Relaxed structures: Co3NiFe4

In Co3NiFe4, one Ni atom in 4 was replaced by Mn or Zn. All runs used one cell of 32 atoms, in which the atoms and the lattice relaxed.

Co3NiFe4 (Im-3m), spin-polarized, relaxed in r2SCAN+rVV10:
{"group": "Im-3m", "cell": {"a": 5.659}, "sites": [["Co", "6b", 0, 0, 0.5], ["Fe", "8c", 0.25, 0.25, 0.25], ["Ni", "2a", 0, 0, 0]]}

Mn substituting for Ni in Co3NiFe4 (Im-3m), 1 in 4, spin-polarized, relaxed in PBE:
{"group": "Fm-3m", "cell": {"a": 11.391}, "sites": [["Co", "24d", 0, 0.25, 0.25], ["Co", "24e", 0, 0, 0.2514], ["Fe", "32f", 0.1247, 0.1247, 0.1247], ["Fe", "32f", 0.1253, 0.1253, 0.3747], ["Mn", "4a", 0, 0, 0], ["Ni", "4b", 0, 0, 0.5], ["Ni", "8c", 0.25, 0.25, 0.25]]}

Mn substituting for Ni in Co3NiFe4 (Im-3m), 1 in 4, spin-polarized, relaxed in r2SCAN+rVV10:
{"group": "Fm-3m", "cell": {"a": 11.328}, "sites": [["Co", "24d", 0, 0.25, 0.25], ["Co", "24e", 0, 0, 0.2514], ["Fe", "32f", 0.1252, 0.1252, 0.3748], ["Fe", "32f", 0.1253, 0.1253, 0.1253], ["Mn", "4a", 0, 0, 0], ["Ni", "4b", 0, 0, 0.5], ["Ni", "8c", 0.25, 0.25, 0.25]]}

Zn substituting for Ni in Co3NiFe4 (Im-3m), 1 in 4, spin-polarized, relaxed in PBE:
{"group": "Fm-3m", "cell": {"a": 11.407}, "sites": [["Co", "24d", 0, 0.25, 0.25], ["Co", "24e", 0, 0, 0.2507], ["Fe", "32f", 0.125, 0.125, 0.375], ["Fe", "32f", 0.1265, 0.1265, 0.1265], ["Ni", "4b", 0, 0, 0.5], ["Ni", "8c", 0.25, 0.25, 0.25], ["Zn", "4a", 0, 0, 0]]}

Zn substituting for Ni in Co3NiFe4 (Im-3m), 1 in 4, spin-polarized, relaxed in r2SCAN+rVV10:
{"group": "Fm-3m", "cell": {"a": 11.348}, "sites": [["Co", "24d", 0, 0.25, 0.25], ["Co", "24e", 0, 0, 0.2499], ["Fe", "32f", 0.1249, 0.1249, 0.1249], ["Fe", "32f", 0.1262, 0.1262, 0.3738], ["Ni", "4a", 0, 0, 0], ["Ni", "8c", 0.25, 0.25, 0.25], ["Zn", "4b", 0, 0, 0.5]]}
